Orthorhombic MgHfO3 from first principles

MgHfO3 was derived from MgSnO3 (Pnma) by replacing Sn by Hf.

Method
PBEsol: plane-wave DFT (VASP), gave the structure
HSE06@PBE: hybrid DFT (GPAW), at the PBEsol geometry
MACE-MPA-0: machine-learned potential, relaxed for itself

Computing times, on virtual CPUs of a shared server
Method | k-points | One run
PBEsol (VASP) | 4×3×4 | not given
HSE06@PBE (GPAW) | 2×2×2 | 5.1 min on 4 CPUs
MACE-MPA-0 | n/a | under 1 s on 1 CPU
One run is the wall time to compute the 20-atom cell from scratch, at fixed geometry with those k-points, plus any analysis of its bands, orbitals and charges, which differs between methods.

A machine-learned potential finds that this structure, once disturbed, distorts and gains at least 21 meV per atom.

Structure
The crystal is orthorhombic (Pnma). Its primitive cell in fractional coordinates:
a, b, c = 5.449, 7.744, 5.276 Å; α, β, γ = 90°, 90°, 90°
O 0.4213 0.25 0.1305
O 0.1755 0.57 0.1702
O 0.1755 0.93 0.1702
O 0.6755 0.57 0.3298
O 0.6755 0.93 0.3298
O 0.9213 0.25 0.3695
O 0.0787 0.75 0.6305
O 0.3245 0.07 0.6702
O 0.3245 0.43 0.6702
O 0.8245 0.07 0.8298
O 0.8245 0.43 0.8298
O 0.5787 0.75 0.8695
Mg 0.9587 0.75 0.9987
Mg 0.4587 0.75 0.5013
Mg 0.5413 0.25 0.4987
Mg 0.0413 0.25 0.0013
Hf 0.5 0 0
Hf 0.5 0.5 0
Hf 0 0.5 0.5
Hf 0 0 0.5

Properties
Property | Method and value
Band gap (eV) | PBEsol gives 4.49, HSE06@PBE gives 6.29
Formation energy (eV/atom) | PBEsol gives −3.241, MACE-MPA-0 gives −3.278
Volume per atom (Å³) | PBEsol gives 11.13, MACE-MPA-0 gives 11.49
Bulk modulus (GPa) | MACE-MPA-0 gives 171

In PBEsol the gap is direct; the valence edge is mainly O p; the conduction edge is mainly O s, Mg s and Hf d.

Stability
At 0 K, MACE-MPA-0 finds it unstable, with imaginary vibration at the zone centre (down to 112i cm⁻¹).